Relaxed structures: TaNbO5

One point defect at a time was put into TaNbO5: Nb vacancy; Nb-on-Ta antisite. The perfect cell has 28 atoms. Its lattice was held, and the atoms relaxed.

A neutral Nb vacancy in TaNbO5 (Pmm2), 28-atom cell, spin-polarized, relaxed in PBE (VASP):
27
Lattice="-3.8561 0 -3.9515 3.8561 0 -3.9515 0 -13.0653 0" pbc="T T T"
O 0 -4.133 -7.871
O 0 -12.824 -7.717
Nb 0 -2.166 -7.72
O 0 -11.846 -6.973
O -1.78 -8.519 -5.961
O 1.78 -8.519 -5.961
O 0 -1.851 -5.96
O -1.922 -4.569 -5.931
O 1.922 -4.569 -5.931
Ta -1.953 -8.595 -4.071
Ta 1.953 -8.595 -4.071
O 0 -13.011 -4.038
O -1.83 -10.573 -3.967
O 1.83 -10.573 -3.967
O -1.755 -6.554 -3.966
O 1.755 -6.554 -3.966
Ta -1.85 -4.726 -4.039
Ta 1.85 -4.726 -4.039
O 0 -4.09 -3.91
O -1.895 -2.344 -3.938
O 1.895 -2.344 -3.938
O 0 -8.865 -3.734
Nb 0 -1.768 -3.718
Nb 0 -11.079 -3.513
O 0 -1.687 -1.879
O 0 -11.225 -1.807
O 0 -8.51 -0.129
